Cubic BaSrFeBiSe6 from first principles

BaSrFeBiSe6 was derived from BaSrCrBiO6 (F-43m) by replacing O by Se, then replacing Cr by Fe.

Structure relaxed by PBE in the program VASP. Also run on that structure: SCAN (VASP). Relaxed separately: the machine-learned potential MACE-MPA-0.

Computing times, on virtual CPUs of a shared server
Method | k-points | One run
PBE (VASP) | 5×5×5 | 3.3 min on 2 CPUs
SCAN (VASP) | 5×5×5 | 8.9 min on 2 CPUs
MACE-MPA-0 | n/a | under 1 s on 1 CPU
One run is the wall time to compute the 10-atom cell from scratch, at fixed geometry with those k-points, plus any analysis of its bands, orbitals and charges, which differs between methods.

A machine-learned potential finds that this structure, once disturbed, distorts and gains at least 188 meV per atom. The density of states is a broadened average over interpolated bands, and can be 20% or more from the value at the Fermi level itself. The spins were started parallel, and another order may lie lower.

The crystal is cubic (F-43m). Its primitive cell in POSCAR format:
BaSrFeBiSe6
1.0
0 5.2323 5.2323
5.2323 0 5.2323
5.2323 5.2323 0
Se Fe Sr Ba Bi
6 1 1 1 1
Direct
0.7332 0.2668 0.2668
0.2668 0.7332 0.7332
0.2668 0.7332 0.2668
0.7332 0.2668 0.7332
0.2668 0.2668 0.7332
0.7332 0.7332 0.2668
0.5 0.5 0.5
0.25 0.25 0.25
0.75 0.75 0.75
0 0 0

Property | Method and value
Formation energy (eV/atom) | PBE gives −0.704, MACE-MPA-0 gives −0.749
Spin moment per atom (μB) | PBE gives 0.34, SCAN gives 0.42
Volume per atom (Å³) | PBE gives 28.65, MACE-MPA-0 gives 28.87
Density of states at E_F (states/eV per atom) | PBE gives 0.89, SCAN gives 0.51

It has no band gap in PBE, and the states at the Fermi level are mainly Se p and Fe d.

At 0 K, MACE-MPA-0 finds it unstable, with imaginary vibration at the zone centre (down to 79i cm⁻¹).